CsRb2SbF6 (R3)

This crystal was derived from Rb3SbF6 (R3) by replacing 33.3% of the Rb by Cs in an ordered pattern.

Method
r2SCAN: meta-GGA DFT (our DFT code), gave the structure
HSE06: hybrid DFT (VASP), at the r2SCAN geometry
PBEsol: plane-wave DFT (our DFT code), relaxed for itself

Computing times, on virtual CPUs of a shared AMD EPYC server
Method | k-points | One run
r2SCAN (our DFT code) | 5×5×5 | 57 s on 1 CPU
PBEsol (our DFT code) | 5×5×5 | 43 s on 1 CPU
r2SCAN+D4 (our DFT code) | 5×5×5 | 50 s on 1 CPU
MGGAC (VASP) | 5×5×5 | not given
DD-r2SCANH (VASP) | 3×3×3 | not given
HSE06 (VASP) | 3×3×3 | not given
HSE06+BSE (VASP) | 5×5×5 | not given
One run is the wall time to compute the 10-atom cell from scratch, at fixed geometry with those k-points, plus any analysis of its bands, orbitals and charges, which differs between methods. One run of DD-r2SCANH (VASP) leaves out the run for its permittivity. The time of a method with +BSE in its name includes its semilocal bands and screening, but not the run whose gap it borrows.

Spin-orbit coupling is left out of the properties listed below, though the crystal holds Sb.

Structure
{"space_group": "R3 (No. 146, hexagonal axes)", "abc_angstrom": [6.901, 6.901, 15.676], "angles": [90, 90, 120], "sites": [["F", "9b", 0.0223, 0.4241, 0.0378], ["F", "9b", 0.4168, 0.2745, 0.1665], ["Cs", "3a", 0, 0, 0.0053], ["Rb", "3a", 0, 0, 0.2509], ["Rb", "3a", 0, 0, 0.4935], ["Sb", "3a", 0, 0, 0.7481]]}

Properties
Property | r2SCAN | HSE06 | PBEsol
Band gap (eV) | 4.91 | 5.74 | 4.25
Formation energy (eV/atom) | −2.789 | n/a | −2.613
Volume per atom (Å³) | 21.55 | n/a | 21.75
Mean static permittivity | 8.1 | n/a | 8.4
Bulk modulus (GPa) | n/a | n/a | 20
Harmonic-mean electron mass (m_e) | 2.209 | n/a | 2.019

In r2SCAN the gap is nearly direct; the valence edge is mainly F p and Sb s. The hybrid DD-r2SCANH in the program VASP disagrees on the band gap, giving 8.23 eV. Excitons were added by the Bethe-Salpeter equation (HSE06+BSE, in VASP), on PBEsol bands moved rigidly to the gap of HSE06. In tests, such excitons' binding energies lay up to 35% above those of published calculations. The ions are held still. In a polar crystal their screening weakens the real binding, at times severalfold if it is well under 1 eV. The equation's k-mesh and limited bands can put its refractive index 5% off, or 10% near the absorption edge. HSE06's gap is often 1 to 3 eV too narrow in a wide-gap crystal, and about 1 eV in a thin film, which puts the excitons too low by as much, and an index up to 15% too high. In HSE06+BSE, the lowest direct exciton's binding energy is 1.81 eV, the lowest bright exciton's energy is 3.96 eV and the mean refractive index at 589 nm is 1.65. The binding energy counts from the smallest direct gap, and that exciton is bright.

Stability
At 0 K, r2SCAN finds no imaginary vibration at the zone centre, though the machine-learned potential PET-MAD-S 1.6 finds a vibration that is very soft or unstable.